Relaxed structures: TiTaRuAl

In TiTaRuAl, every Al atom was replaced by Co or Pt. Each began in the structure of TiTaRuAl, and the atoms and the lattice relaxed within its symmetry.

TiTaRuAl (Pmmm), relaxed in PBE (Quantum ESPRESSO) (doubtful: it relaxed to a cell whose proportions differ from the given one's by over 8%):
{"group": "Pmmm", "cell": {"a": 3.485, "b": 4.224, "c": 4.264}, "sites": [["Al", "1g", 0, 0.5, 0.5], ["Ru", "1f", 0.5, 0.5, 0], ["Ta", "1a", 0, 0, 0], ["Ti", "1d", 0.5, 0, 0.5]]}

TiTaRuAl (Pmmm), relaxed in RPBE (SIESTA) (doubtful: it relaxed to a cell whose proportions differ from the given one's by over 8%):
{"group": "Pmmm", "cell": {"a": 3.554, "b": 4.207, "c": 4.295}, "sites": [["Al", "1g", 0, 0.5, 0.5], ["Ru", "1f", 0.5, 0.5, 0], ["Ta", "1a", 0, 0, 0], ["Ti", "1d", 0.5, 0, 0.5]]}

TiTaRuPt (Pmmm), unstable to distortion according to a learned potential, relaxed in PBE (Quantum ESPRESSO):
{"group": "Pmmm", "cell": {"a": 3.712, "b": 4.051, "c": 4.189}, "sites": [["Pt", "1d", 0.5, 0, 0.5], ["Ru", "1f", 0.5, 0.5, 0], ["Ta", "1a", 0, 0, 0], ["Ti", "1g", 0, 0.5, 0.5]]}

TiTaRuPt (Pmmm), unstable to distortion according to a learned potential, relaxed in RPBE (SIESTA):
{"group": "Pmmm", "cell": {"a": 3.717, "b": 4.09, "c": 4.227}, "sites": [["Pt", "1d", 0.5, 0, 0.5], ["Ru", "1f", 0.5, 0.5, 0], ["Ta", "1a", 0, 0, 0], ["Ti", "1g", 0, 0.5, 0.5]]}

TiTaRuCo (Pmmm), held on the lattice of TiTaRuAl, spin-polarized, relaxed in PBEsol (VASP):
{"group": "Pmmm", "cell": {"a": 3.243, "b": 4.266, "c": 4.377}, "sites": [["Co", "1g", 0, 0.5, 0.5], ["Ru", "1d", 0.5, 0, 0.5], ["Ta", "1a", 0, 0, 0], ["Ti", "1f", 0.5, 0.5, 0]]}
